Relaxed structures from a DFT study of C on Ge's site in GeO2 (P3121)

They can include metastable forms and reference structures, such as a clean host or a free molecule. Learned potentials proposed many of the starting structures, and made any amorphous part.

A periodic cell (CGe53O108, charge +2), relaxed in r2SCAN:
162
Lattice="7.4813 -4.3193 -11.3487 0 8.6387 -11.3487 7.4813 4.3193 11.3487" pbc="T T T"
O 7.899 2.462 -17.534
Ge 6.194 2.405 -17.035
O 5.663 3.993 -16.549
O 6.102 1.328 -15.623
O 8.645 5.649 -15.616
O 3.63 5.696 -15.592
Ge 9.712 4.327 -15.166
Ge 7.186 0.06 -15.13
Ge 4.661 4.352 -15.128
O 8.688 2.971 -14.689
O 6.159 7.304 -14.641
O 11.175 7.266 -14.642
O 8.305 0.363 -13.82
O 10.754 4.642 -13.779
O 5.696 4.679 -13.736
Ge 8.897 1.946 -13.268
Ge 6.407 6.22 -13.274
Ge 11.37 6.206 -13.242
O 5.557 1.663 -12.789
O 8.075 5.965 -12.793
O 3.043 6.241 -12.728
O 8.042 2.593 -11.871
O 5.615 6.867 -11.82
O 10.543 6.897 -11.846
Ge 8.814 -1.788 -11.427
Ge 6.372 2.345 -11.377
Ge 8.867 6.661 -11.368
Ge 3.989 6.537 -11.296
Ge 13.827 6.658 -11.305
O 8.169 -0.266 -10.871
O 5.766 3.916 -10.864
O 10.702 3.946 -10.884
O 8.229 8.23 -10.889
O 13.184 8.231 -10.854
O 1.963 8.985 -10.379
O 3.87 8.015 -10.173
O 6.115 1.324 -9.951
O 11.161 1.331 -9.979
O 3.61 5.425 -10.008
O 8.636 5.604 -9.97
O 8.639 -2.852 -9.932
O 13.762 5.678 -9.831
C 3.002 8.739 -9.607
Ge 4.73 4.174 -9.46
Ge 9.662 4.26 -9.488
Ge 7.219 8.559 -9.48
Ge 12.147 8.587 -9.467
Ge 7.153 0.006 -9.435
O 6.176 -1.399 -9.024
O 3.688 2.841 -9.005
O 8.629 2.917 -9.007
O 6.221 7.186 -9.016
O 11.114 7.238 -9.011
O 3.097 9.117 -8.396
O 10.645 4.617 -8.064
O 8.196 8.931 -8.056
O 8.17 0.332 -8.036
O 5.667 4.608 -8.03
O 13.128 8.963 -8.046
Ge 6.264 -2.416 -7.575
Ge 3.858 1.833 -7.573
Ge 8.821 1.905 -7.569
Ge 6.351 6.17 -7.585
Ge 11.252 6.195 -7.592
O 7.922 -2.682 -7.057
O 10.491 1.656 -7.073
O 12.914 5.941 -7.058
O 5.425 10.232 -7.082
O 5.511 1.63 -7.028
O 7.995 5.925 -7.033
O 2.942 5.736 -6.814
Ge 1.256 5.328 -6.666
O 5.468 6.959 -6.267
O 10.423 -1.771 -6.227
O 5.45 -1.661 -6.2
O 2.983 2.641 -6.247
O 8.006 2.621 -6.176
O 12.974 2.622 -6.176
O 10.474 6.927 -6.189
Ge 8.747 -1.954 -5.692
Ge 3.789 -1.903 -5.669
Ge 1.361 2.281 -5.715
Ge 6.343 2.384 -5.66
Ge 11.297 2.379 -5.676
Ge 8.813 6.683 -5.662
Ge 3.877 6.669 -5.613
O 0.787 4.028 -5.317
O 3.163 8.242 -5.273
O 8.173 -0.368 -5.205
O 3.155 -0.332 -5.162
O 10.671 3.948 -5.193
O 5.713 3.965 -5.192
O 8.195 8.264 -5.199
O 11.143 1.324 -4.265
O 6.149 9.944 -4.259
O 1.194 1.423 -4.205
O 6.161 1.353 -4.237
O 8.645 5.654 -4.236
O 3.761 5.711 -4.138
Ge 7.196 0.005 -3.78
Ge 12.175 -0.025 -3.808
Ge 9.681 4.31 -3.773
Ge 7.236 8.644 -3.767
Ge 2.203 0.036 -3.719
Ge 4.786 4.336 -3.738
O 13.739 2.955 -3.398
O 3.707 3.007 -3.307
O 8.652 2.97 -3.287
O 6.22 7.297 -3.27
O 11.146 7.303 -3.301
O 8.604 11.693 -3.249
O 8.224 0.336 -2.387
O 13.242 0.349 -2.447
O 10.73 4.665 -2.395
O 8.285 9.034 -2.393
O 3.195 0.409 -2.311
O 5.806 4.656 -2.343
Ge 8.867 1.899 -1.899
Ge 13.831 1.921 -1.946
Ge 3.882 1.979 -1.889
Ge 6.419 6.242 -1.868
Ge 11.353 6.234 -1.906
Ge 8.822 10.62 -1.86
O 0.543 1.731 -1.427
O 5.524 1.654 -1.36
O 10.543 1.662 -1.425
O 3.071 5.99 -1.413
O 8.088 5.998 -1.381
O 5.545 10.25 -1.352
O 13.008 2.639 -0.563
O 8.061 2.576 -0.479
O 3.033 2.666 -0.486
O 5.57 6.939 -0.482
O 10.57 6.935 -0.484
O 8.024 11.229 -0.419
Ge 6.395 2.341 0.017
Ge 11.35 2.362 -0.02
Ge 3.887 6.715 -0.025
Ge 8.905 6.672 0.032
O 5.76 3.921 0.474
O 10.721 3.923 0.496
O 8.224 8.228 0.504
O 6.176 1.27 1.408
O 11.152 1.311 1.387
O 8.689 5.616 1.431
Ge 4.719 4.321 1.831
Ge 9.694 4.245 1.895
Ge 7.209 8.556 1.903
O 3.651 2.992 2.295
O 8.628 2.925 2.36
O 6.118 7.261 2.376
O 5.671 4.628 3.288
O 10.669 4.587 3.339
O 8.311 8.738 3.281
Ge 3.818 2.005 3.724
Ge 8.798 1.874 3.771
Ge 6.277 6.199 3.781
O 10.462 1.672 4.302
O 7.94 5.918 4.306
O 7.942 2.578 5.145
Ge 6.283 2.322 5.654
O 5.636 3.9 6.096

A periodic cell (CGe53O108, charge +1, atomic moments summing to 0.8 μB), relaxed in r2SCAN:
162
Lattice="7.4813 -4.3193 -11.3487 0 8.6387 -11.3487 7.4813 4.3193 11.3487" pbc="T T T"
O 8.013 2.735 -17.542
Ge 6.349 2.396 -17.029
O 5.699 3.958 -16.55
O 6.194 1.345 -15.617
O 3.641 5.637 -15.602
O 8.628 5.641 -15.594
Ge 7.21 -0.006 -15.119
Ge 4.699 4.308 -15.135
Ge 9.703 4.331 -15.117
O 8.668 2.986 -14.65
O 6.159 7.296 -14.624
O 11.135 7.317 -14.647
O 5.748 4.646 -13.754
O 8.238 0.35 -13.726
O 10.724 4.689 -13.723
Ge 6.412 6.198 -13.264
Ge 8.85 1.928 -13.248
Ge 11.336 6.269 -13.241
O 3.041 6 -12.791
O 8.088 5.987 -12.773
O 5.518 1.675 -12.745
O 8.024 2.581 -11.83
O 5.606 6.829 -11.826
O 10.531 6.965 -11.831
Ge 11.333 2.448 -11.379
Ge 3.913 6.647 -11.403
Ge 13.836 6.77 -11.387
Ge 6.346 2.362 -11.346
Ge 8.858 6.703 -11.349
O 3.321 8.294 -10.988
O 10.682 4.002 -10.878
O 8.195 8.267 -10.881
O 13.201 8.335 -10.883
O 5.717 3.926 -10.843
O 8.269 -0.518 -10.718
O 6.173 1.282 -9.959
O 11.153 1.409 -9.962
O 3.667 5.658 -9.965
O 8.645 5.66 -9.939
O 13.673 5.756 -9.948
O 8.796 -3.154 -9.744
Ge 9.687 4.327 -9.451
Ge 7.183 8.629 -9.482
Ge 12.162 8.634 -9.479
Ge 7.188 -0.032 -9.402
Ge 4.704 4.32 -9.45
O 3.656 2.997 -8.955
O 8.648 2.992 -8.96
O 6.129 7.314 -8.967
O 11.146 7.284 -8.992
C 1.864 8.937 -8.972
O 6.146 -1.371 -8.946
O 1.275 7.796 -8.862
O 2.925 9.147 -8.259
O 0.885 4.957 -8.238
O 10.718 4.674 -8.059
O 8.182 8.999 -8.075
O 13.166 8.972 -8.06
O 8.192 0.366 -8.01
O 5.702 4.697 -8.042
Ge 3.836 1.934 -7.555
Ge 11.351 6.243 -7.576
Ge 6.365 6.257 -7.569
Ge 1.438 6.46 -7.568
Ge 6.27 -2.416 -7.53
Ge 8.828 1.944 -7.548
O 5.507 1.684 -7.065
O 10.502 1.695 -7.062
O 8.042 6.015 -7.095
O 13.03 6.009 -7.086
O 3.104 6.211 -7.122
O 7.95 -2.653 -7.04
O 10.418 -1.711 -6.185
O 10.534 6.94 -6.173
O 5.472 -1.699 -6.138
O 3.022 2.636 -6.15
O 7.998 2.632 -6.149
O 12.998 2.644 -6.142
O 5.587 6.962 -6.141
Ge 6.325 2.383 -5.663
Ge 11.321 2.399 -5.664
Ge 8.858 6.709 -5.686
Ge 3.797 -1.935 -5.649
Ge 8.756 -1.934 -5.642
Ge 1.356 2.385 -5.648
Ge 3.917 6.752 -5.638
O 3.184 -0.358 -5.163
O 8.162 -0.356 -5.168
O 5.681 3.945 -5.173
O 0.689 3.955 -5.211
O 10.682 3.964 -5.18
O 3.236 8.311 -5.18
O 8.22 8.279 -5.206
O 6.12 1.335 -4.253
O 11.149 1.348 -4.255
O 3.648 5.645 -4.294
O 8.643 5.665 -4.276
O 6.108 9.927 -4.319
O 1.171 1.361 -4.217
Ge 2.187 0.001 -3.753
Ge 7.171 0.016 -3.752
Ge 12.183 0.007 -3.785
Ge 4.686 4.317 -3.764
Ge 9.673 4.329 -3.776
Ge 7.189 8.629 -3.816
O 8.63 2.998 -3.286
O 6.145 7.304 -3.311
O 11.145 7.296 -3.293
O 8.632 11.617 -3.295
O 3.628 3.007 -3.233
O 13.703 2.961 -3.232
O 8.201 0.375 -2.367
O 13.223 0.351 -2.394
O 5.7 4.696 -2.372
O 10.687 4.681 -2.374
O 8.188 8.996 -2.403
O 3.197 0.348 -2.337
Ge 3.865 1.91 -1.87
Ge 8.839 1.943 -1.885
Ge 11.326 6.245 -1.884
Ge 6.346 6.264 -1.898
Ge 8.834 10.55 -1.901
Ge 13.844 1.9 -1.826
O 5.546 1.705 -1.412
O 10.513 1.705 -1.398
O 3.047 6.028 -1.417
O 8.016 6.013 -1.406
O 5.539 10.367 -1.424
O 0.506 1.532 -1.198
O 8.025 2.633 -0.474
O 12.998 2.628 -0.462
O 5.534 6.975 -0.497
O 10.508 6.952 -0.487
O 8.051 11.258 -0.483
O 3.059 2.512 -0.406
Ge 6.351 2.397 0.004
Ge 11.317 2.4 0.012
Ge 8.831 6.716 -0.005
Ge 1.416 2.264 0.113
O 8.191 8.291 0.45
O 5.701 3.964 0.473
O 10.689 3.969 0.498
O 6.134 1.325 1.391
O 11.12 1.335 1.411
O 8.636 5.675 1.409
Ge 9.67 4.335 1.895
Ge 4.71 4.4 1.86
Ge 7.236 8.74 1.86
O 8.625 3 2.369
O 3.601 3.106 2.35
O 6.214 7.449 2.46
O 10.675 4.691 3.304
O 5.717 4.758 3.26
Ge 3.745 2.044 3.724
Ge 8.8 1.932 3.763
Ge 6.356 6.308 3.799
O 5.368 1.629 4.233
O 10.463 1.705 4.29
O 8.016 6.009 4.3
O 7.91 2.603 5.131
Ge 6.247 2.34 5.624
O 5.635 3.916 6.117

A periodic cell (CGe53O108, charge +3, atomic moments summing to 0.8 μB), relaxed in r2SCAN:
162
Lattice="7.4813 -4.3193 -11.3487 0 8.6387 -11.3487 7.4813 4.3193 11.3487" pbc="T T T"
O 7.954 2.487 -17.505
Ge 6.257 2.418 -16.982
O 5.715 4.002 -16.508
O 8.621 5.588 -15.623
O 3.671 5.718 -15.599
O 6.259 1.383 -15.521
Ge 9.725 4.301 -15.168
Ge 7.235 0.017 -15.108
Ge 4.676 4.365 -15.111
O 8.758 2.866 -14.717
O 6.154 7.318 -14.654
O 11.147 7.222 -14.625
O 8.342 0.289 -13.651
O 10.709 4.619 -13.739
O 5.687 4.705 -13.703
Ge 6.395 6.256 -13.268
Ge 8.911 2.026 -13.19
Ge 11.344 6.183 -13.204
O 5.555 1.663 -12.754
O 8.056 6.001 -12.769
O 3.01 6.197 -12.722
Ge 8.746 -1.067 -12.175
O 7.984 2.734 -11.897
O 5.575 6.925 -11.831
O 10.526 6.913 -11.824
Ge 6.33 2.411 -11.359
Ge 3.971 6.509 -11.313
Ge 8.849 6.69 -11.343
Ge 13.808 6.674 -11.276
O 8.19 0.004 -10.945
O 5.72 3.979 -10.859
O 10.728 3.992 -10.882
O 8.214 8.262 -10.871
O 13.165 8.25 -10.84
O 3.714 8.043 -10.248
O 8.908 -2.474 -9.988
O 6.121 1.393 -9.917
O 11.222 1.403 -9.905
O 3.613 5.491 -9.946
O 8.64 5.627 -9.947
O 13.786 5.704 -9.793
C 3.001 8.852 -9.638
Ge 7.184 0.068 -9.468
Ge 9.7 4.308 -9.47
Ge 7.209 8.601 -9.461
Ge 4.73 4.225 -9.418
Ge 12.135 8.614 -9.45
O 6.279 -1.395 -9.094
O 3.699 2.881 -8.978
O 8.697 2.934 -9.016
O 6.193 7.236 -9.001
O 11.149 7.24 -8.971
O 3.092 9.169 -8.426
O 8.241 0.34 -8.09
O 5.717 4.636 -8.02
O 10.695 4.634 -8.048
O 8.187 8.967 -8.039
O 13.131 9.01 -8.046
Ge 6.281 -2.368 -7.604
Ge 3.9 1.849 -7.567
Ge 8.893 1.906 -7.592
Ge 6.388 6.207 -7.58
Ge 11.303 6.204 -7.548
O 7.929 -2.686 -7.072
O 10.55 1.637 -7.06
O 5.429 10.233 -7.084
O 5.558 1.643 -7.037
O 12.955 5.925 -6.973
O 8.041 5.983 -7.045
O 3.006 5.72 -6.768
Ge 1.313 5.357 -6.637
O 10.421 -1.787 -6.198
O 5.457 -1.593 -6.247
O 8.071 2.606 -6.196
O 3.042 2.653 -6.225
O 10.518 6.939 -6.152
O 5.52 6.983 -6.246
O 13.015 2.614 -6.13
Ge 8.739 -1.986 -5.683
Ge 3.813 -1.879 -5.675
Ge 1.43 2.281 -5.69
Ge 6.406 2.401 -5.682
Ge 11.329 2.371 -5.653
Ge 3.942 6.672 -5.578
Ge 8.849 6.706 -5.647
O 3.198 8.237 -5.257
O 8.186 -0.394 -5.201
O 10.712 3.944 -5.177
O 0.862 4.036 -5.241
O 5.813 4 -5.227
O 8.247 8.288 -5.165
O 3.173 -0.316 -5.134
O 6.133 9.914 -4.262
O 11.154 1.325 -4.234
O 1.23 1.444 -4.172
O 6.203 1.383 -4.247
O 8.666 5.656 -4.24
O 3.842 5.718 -4.102
Ge 12.136 -0.07 -3.804
Ge 7.204 0.013 -3.789
Ge 4.88 4.33 -3.771
Ge 9.7 4.314 -3.774
Ge 7.237 8.631 -3.76
Ge 2.21 0.024 -3.695
O 3.8 2.976 -3.428
O 13.706 2.982 -3.385
O 8.658 2.98 -3.293
O 6.242 7.258 -3.291
O 11.17 7.306 -3.297
O 8.606 11.688 -3.233
O 8.213 0.344 -2.383
O 13.22 0.318 -2.447
O 10.74 4.67 -2.386
O 3.162 0.452 -2.27
O 5.841 4.633 -2.33
O 8.225 9.039 -2.348
Ge 13.719 1.91 -1.954
Ge 3.903 2.017 -1.957
Ge 8.849 1.911 -1.902
Ge 6.439 6.229 -1.868
Ge 11.352 6.241 -1.893
Ge 8.784 10.619 -1.834
O 10.517 1.661 -1.403
O 0.459 1.843 -1.443
O 8.105 6.019 -1.361
O 5.48 1.662 -1.305
O 3.037 5.958 -1.295
O 5.524 10.247 -1.314
O 2.978 2.967 -0.751
O 12.949 2.665 -0.572
O 8.044 2.601 -0.486
O 5.582 6.965 -0.504
O 10.578 6.955 -0.472
O 8.004 11.277 -0.403
Ge 6.389 2.382 0.035
Ge 11.298 2.383 0.003
Ge 8.914 6.705 0.049
Ge 3.926 6.754 0.025
O 5.759 3.965 0.479
O 10.692 3.951 0.513
O 8.253 8.269 0.532
O 2.033 0.763 0.865
O 6.158 1.306 1.42
O 11.134 1.338 1.416
O 8.692 5.665 1.461
Ge 9.684 4.286 1.923
Ge 4.769 4.372 1.871
Ge 7.242 8.586 1.936
O 3.688 3.041 2.314
O 8.619 2.966 2.385
O 6.161 7.286 2.415
O 5.747 4.641 3.312
O 8.344 8.767 3.321
O 10.689 4.613 3.351
Ge 3.829 2.053 3.744
Ge 8.797 1.907 3.789
Ge 6.325 6.219 3.818
O 10.461 1.698 4.312
O 7.994 5.951 4.333
O 7.938 2.601 5.169
Ge 6.283 2.308 5.666
O 5.601 3.872 6.103

A periodic cell (CGe53O108, charge +2), relaxed in r2SCAN:
162
Lattice="7.4813 -4.3193 -11.3487 0 8.6387 -11.3487 7.4813 4.3193 11.3487" pbc="T T T"
O 7.9 2.446 -17.492
Ge 6.194 2.382 -17.001
O 5.684 3.977 -16.517
O 3.632 5.705 -15.637
O 8.617 5.687 -15.592
Ge 7.219 0.043 -15.102
Ge 4.657 4.376 -15.119
Ge 9.677 4.357 -15.145
O 8.668 2.986 -14.671
O 11.165 7.31 -14.612
O 6.119 7.367 -14.642
O 8.328 0.372 -13.793
O 5.691 4.729 -13.738
O 10.698 4.687 -13.747
Ge 8.907 1.965 -13.251
Ge 6.332 6.296 -13.256
Ge 11.325 6.246 -13.212
O 5.554 1.702 -12.79
O 3 5.891 -12.839
O 7.99 6.027 -12.752
O 5.453 6.98 -11.871
O 8.052 2.587 -11.846
O 10.489 6.956 -11.833
Ge 6.372 2.363 -11.372
Ge 11.38 2.45 -11.366
Ge 3.806 6.571 -11.434
Ge 8.818 6.709 -11.348
O 2.907 8.139 -11.103
O 5.765 3.937 -10.869
O 10.708 3.999 -10.88
O 8.169 8.274 -10.871
O 8.294 -0.415 -10.828
O 13.225 8.257 -10.85
O 6.181 1.272 -9.992
O 11.192 1.399 -9.959
O 3.652 5.596 -9.989
O 8.613 5.636 -9.959
O 13.794 5.721 -9.825
O 2.321 7.925 -9.755
Ge 7.23 -0.026 -9.455
Ge 4.719 4.284 -9.492
Ge 9.658 4.302 -9.487
Ge 7.153 8.626 -9.475
Ge 12.175 8.612 -9.471
C 2.343 9.164 -9.244
O 6.256 -1.432 -9.042
O 3.702 2.924 -9.037
O 8.651 2.94 -9.008
O 6.108 7.291 -9
O 11.135 7.27 -9.011
O 2.99 9.246 -8.152
O 5.662 4.674 -8.054
O 10.639 4.657 -8.062
O 8.145 8.989 -8.061
O 8.211 0.347 -8.04
O 13.167 8.969 -8.045
Ge 6.299 -2.411 -7.568
Ge 3.879 1.902 -7.615
Ge 8.838 1.93 -7.569
Ge 6.31 6.242 -7.592
Ge 11.259 6.229 -7.591
O 5.527 1.685 -7.06
O 10.506 1.682 -7.055
O 7.97 5.995 -7.079
O 7.963 -2.645 -7.035
O 12.915 5.956 -7.045
O 2.954 5.763 -6.791
Ge 1.277 5.332 -6.645
O 3.005 2.674 -6.263
O 5.461 -1.648 -6.219
O 8.013 2.65 -6.182
O 5.46 6.996 -6.234
O 10.462 6.964 -6.199
O 10.407 -1.585 -6.116
O 12.992 2.651 -6.143
Ge 3.795 -1.902 -5.713
Ge 1.404 2.283 -5.693
Ge 6.344 2.433 -5.681
Ge 11.308 2.405 -5.657
Ge 8.797 6.708 -5.691
Ge 8.729 -1.884 -5.641
Ge 3.869 6.701 -5.578
O 0.813 4.024 -5.293
O 3.152 -0.332 -5.216
O 8.105 -0.312 -5.194
O 5.708 4.012 -5.216
O 10.681 3.977 -5.187
O 3.151 8.273 -5.234
O 8.155 8.279 -5.228
O 13.572 5.583 -4.271
O 8.633 5.672 -4.27
O 6.1 9.948 -4.272
O 1.25 1.419 -4.183
O 6.131 1.42 -4.244
O 11.165 1.367 -4.234
O 3.732 5.711 -4.125
Ge 12.184 0.01 -3.768
Ge 7.155 0.075 -3.755
Ge 4.779 4.341 -3.75
Ge 9.678 4.345 -3.778
Ge 7.151 8.608 -3.817
Ge 2.23 -0.008 -3.748
O 13.856 2.9 -3.329
O 3.723 2.988 -3.33
O 8.65 3.007 -3.283
O 6.148 7.25 -3.326
O 11.146 7.32 -3.312
O 8.632 11.651 -3.285
O 3.281 0.35 -2.375
O 13.253 0.346 -2.395
O 8.218 0.383 -2.384
O 10.719 4.697 -2.393
O 8.154 8.976 -2.416
O 5.786 4.653 -2.341
Ge 3.962 1.92 -1.953
Ge 8.868 1.943 -1.89
Ge 13.889 1.889 -1.862
Ge 6.389 6.248 -1.886
Ge 11.349 6.264 -1.906
Ge 8.799 10.528 -1.923
O 5.609 1.681 -1.415
O 10.544 1.69 -1.415
O 3.083 6.026 -1.397
O 8.065 6.021 -1.407
O 5.491 10.257 -1.32
O 0.554 1.542 -1.23
O 3.136 2.622 -0.541
O 8.072 2.623 -0.464
O 13.027 2.668 -0.543
O 5.574 6.98 -0.497
O 10.551 6.958 -0.491
O 8.015 11.21 -0.503
Ge 1.491 2.407 -0.034
Ge 6.395 2.395 0.004
Ge 11.361 2.39 -0.017
Ge 8.882 6.699 0.002
Ge 6.357 10.993 0.026
O 5.753 3.97 0.464
O 10.73 3.951 0.493
O 8.224 8.261 0.494
O 6.122 1.337 1.394
O 11.179 1.335 1.388
O 8.676 5.652 1.411
O 1.696 1.474 1.575
Ge 4.752 4.388 1.847
Ge 9.693 4.293 1.88
Ge 7.233 8.596 1.906
O 8.623 2.982 2.363
O 3.657 3.102 2.365
O 6.14 7.309 2.405
O 5.71 4.678 3.299
O 10.686 4.657 3.305
O 8.342 8.765 3.283
Ge 8.784 1.917 3.762
Ge 3.785 2.172 3.834
Ge 6.305 6.249 3.808
O 5.387 1.672 4.303
O 10.455 1.689 4.259
O 7.962 5.938 4.338
O 7.943 2.611 5.153
Ge 6.288 2.366 5.678
O 5.66 3.943 6.143

A periodic cell (CGe23O48, charge +2), relaxed in r2SCAN:
72
Lattice="-4.9875 -8.6387 0 -9.9751 0 0 0 0 -11.3487" pbc="T T T"
O -9.317 -4.706 -10.914
O -1.795 -0.339 -10.932
O -4.156 -4.926 -10.741
O -14.029 -7.901 -10.341
O -6.219 -3.287 -10.303
O -11.28 -2.919 -9.951
O -8.789 -7.29 -9.93
Ge -7.739 -8.627 -9.474
Ge -10.223 -4.242 -9.478
C -13.348 -8.505 -9.435
Ge -5.225 -4.445 -9.387
O -12.139 -8.007 -9.283
O -3.763 -1.352 -9.019
O -6.283 -5.749 -8.924
O -11.274 -5.489 -8.82
O -8.856 -0.857 -8.835
O -9.048 -3.708 -8.272
O -6.703 -8.32 -8.06
O -11.609 -8.253 -7.977
O -4.289 -3.927 -8.005
Ge -3.549 -2.37 -7.603
Ge -8.523 -2.211 -7.569
Ge -6.101 -6.768 -7.485
Ge -11.023 -6.578 -7.468
O -6.829 -2.427 -7.232
O -9.337 -6.839 -7.081
O -4.381 -6.838 -7.072
O -1.88 -2.659 -7.116
O -4.34 -1.664 -6.183
O -9.394 -1.623 -6.182
O -6.864 -6.015 -6.082
O -11.881 -6.015 -6.045
Ge -11.072 -1.938 -5.705
Ge -6.02 -1.885 -5.736
Ge -13.57 -6.244 -5.588
Ge -8.558 -6.194 -5.631
O -1.697 -0.338 -5.265
O -9.264 -4.653 -5.177
O -6.715 -0.36 -5.207
O -4.094 -4.679 -4.921
O -6.319 -3.027 -4.423
O -13.832 -7.398 -4.292
O -8.807 -7.306 -4.284
O -11.304 -2.975 -4.294
Ge -7.719 -8.624 -3.891
Ge -10.316 -4.343 -3.784
Ge -7.767 -0.064 -3.811
Ge -5.336 -4.298 -3.741
O -3.741 -1.376 -3.442
O -6.381 -5.614 -3.261
O -8.847 -1.372 -3.339
O -11.368 -5.657 -3.244
O -11.746 -8.348 -2.4
O -6.781 -8.31 -2.42
O -9.343 -4.002 -2.355
O -4.585 -3.724 -2.121
Ge -3.455 -2.237 -1.959
Ge -11.069 -6.798 -1.926
Ge -6.183 -6.741 -1.911
Ge -8.695 -2.428 -1.94
O -6.979 -2.68 -1.687
O -4.47 -6.908 -1.519
O -9.393 -6.989 -1.43
O -1.843 -2.639 -1.449
Ge -5.697 -2.938 -0.59
O -4.423 -1.712 -0.56
O -6.946 -5.997 -0.499
O -9.368 -1.719 -0.469
O -11.888 -6.308 -0.414
Ge -13.587 -6.444 -0.075
Ge -8.631 -6.262 -0.006
Ge -11.062 -1.89 -0.013

A periodic cell (CGe23O48, charge +1, atomic moments summing to 0.9 μB), relaxed in r2SCAN:
72
Lattice="-4.9875 -8.6387 0 -9.9751 0 0 0 0 -11.3487" pbc="T T T"
Ge -13.465 -6.454 -11.243
Ge -6.173 -1.907 -11.199
O -9.232 -4.654 -10.914
O -1.815 -0.308 -10.866
O -4.147 -4.922 -10.696
O -6.818 -0.32 -10.559
O -8.854 -7.291 -9.961
O -11.282 -2.902 -9.966
O -6.287 -3.093 -9.915
O -13.416 -7.572 -9.788
Ge -7.828 -8.636 -9.458
Ge -10.217 -4.223 -9.515
C -7.611 -0.001 -9.458
Ge -5.229 -4.411 -9.401
O -8.425 -1.068 -9.126
O -11.272 -5.539 -8.995
O -3.866 -1.342 -8.955
O -6.291 -5.733 -8.945
O -11.804 -8.317 -8.359
O -9.128 -3.717 -8.222
O -6.804 -8.327 -8.049
O -4.241 -3.981 -8.005
Ge -11.158 -6.733 -7.717
Ge -8.474 -2.185 -7.672
Ge -3.603 -2.402 -7.555
Ge -6.178 -6.77 -7.521
O -9.521 -7.049 -7.15
O -1.912 -2.618 -7.111
O -6.865 -2.545 -7.09
O -4.513 -6.997 -7.014
O -11.975 -6.148 -6.274
O -9.42 -1.495 -6.35
O -7.05 -6.045 -6.178
O -4.376 -1.732 -6.113
Ge -1.076 -1.859 -5.751
Ge -8.728 -6.328 -5.726
Ge -3.646 -6.279 -5.658
Ge -6.054 -1.95 -5.633
O -9.348 -4.739 -5.289
O -6.694 -0.369 -5.195
O -1.761 -0.331 -5.198
O -4.201 -4.695 -5.127
O -8.855 -7.346 -4.292
O -6.31 -3.044 -4.27
O -11.183 -2.894 -4.322
O -13.729 -7.3 -4.225
Ge -10.234 -4.29 -3.829
Ge -7.692 -0.001 -3.784
Ge -2.776 0.001 -3.783
Ge -5.244 -4.347 -3.738
O -11.301 -5.59 -3.293
O -8.74 -1.339 -3.342
O -3.86 -1.297 -3.274
O -6.193 -5.743 -3.246
O -11.678 -8.269 -2.376
O -6.748 -8.305 -2.37
O -9.189 -3.943 -2.441
O -4.353 -3.903 -2.279
Ge -11.043 -6.688 -1.933
Ge -8.633 -2.36 -1.908
Ge -6.063 -6.777 -1.817
Ge -3.737 -2.314 -1.839
O -9.364 -6.905 -1.454
O -2.059 -2.596 -1.385
O -6.988 -2.495 -1.293
O -4.434 -7.148 -1.215
O -9.5 -1.645 -0.55
O -11.855 -6.098 -0.474
O -6.901 -6.018 -0.458
O -4.535 -1.594 -0.418
Ge -8.592 -6.233 -0.014
Ge -1.189 -1.867 -0.044

A periodic cell (CGe23O48, charge +1, atomic moments summing to 0.8 μB), relaxed in r2SCAN:
72
Lattice="-4.9875 -8.6387 0 -9.9751 0 0 0 0 -11.3487" pbc="T T T"
Ge -1.164 -1.872 -11.323
Ge -6.129 -1.916 -11.245
O -9.243 -4.65 -10.896
O -4.172 -4.78 -10.751
O -1.779 -0.301 -10.827
O -6.927 -0.336 -10.727
O -8.864 -7.295 -9.97
O -13.173 -7.36 -9.895
O -6.306 -3.031 -9.908
O -11.301 -2.937 -9.923
C -12.225 -8.206 -9.737
Ge -10.234 -4.26 -9.49
Ge -7.825 -8.625 -9.447
Ge -5.25 -4.365 -9.407
O -6.26 -5.736 -8.99
O -11.321 -5.554 -8.998
O -3.857 -1.345 -8.973
O -8.894 -1.276 -8.87
O -11.574 -8.238 -8.633
O -9.177 -3.982 -8.099
O -6.848 -8.29 -8.016
O -4.266 -3.963 -8.007
Ge -11.134 -6.686 -7.681
Ge -3.632 -2.382 -7.553
Ge -6.189 -6.736 -7.53
Ge -8.624 -2.42 -7.501
O -9.513 -7.016 -7.108
O -1.958 -2.605 -7.06
O -4.524 -6.987 -7.03
O -6.945 -2.644 -7.046
O -11.994 -6.183 -6.25
O -7.041 -5.982 -6.189
O -9.454 -1.66 -6.145
O -4.452 -1.701 -6.145
Ge -8.71 -6.259 -5.705
Ge -3.678 -6.282 -5.655
Ge -1.164 -1.874 -5.661
Ge -6.116 -1.966 -5.64
O -9.331 -4.671 -5.264
O -6.786 -0.391 -5.222
O -1.796 -0.305 -5.175
O -4.213 -4.686 -5.135
O -8.854 -7.28 -4.271
O -13.77 -7.296 -4.22
O -6.302 -3.011 -4.231
O -11.293 -2.912 -4.241
Ge -7.787 -8.591 -3.762
Ge -10.243 -4.252 -3.807
Ge -7.738 -0.004 -3.783
Ge -5.231 -4.318 -3.731
O -6.212 -5.695 -3.252
O -11.28 -5.6 -3.346
O -8.796 -1.305 -3.263
O -3.853 -1.278 -3.267
O -11.677 -8.257 -2.41
O -6.77 -8.267 -2.351
O -9.207 -3.928 -2.409
O -4.304 -3.893 -2.286
Ge -11.024 -6.682 -1.986
Ge -8.637 -2.354 -1.856
Ge -6.095 -6.73 -1.828
Ge -3.678 -2.304 -1.846
O -9.368 -6.916 -1.444
O -2.013 -2.57 -1.352
O -6.964 -2.493 -1.319
O -4.453 -7.08 -1.244
O -11.845 -6.005 -0.562
O -6.915 -5.983 -0.455
O -9.457 -1.691 -0.444
O -4.495 -1.578 -0.43
Ge -13.479 -6.267 -0.021
Ge -8.601 -6.222 -0.009
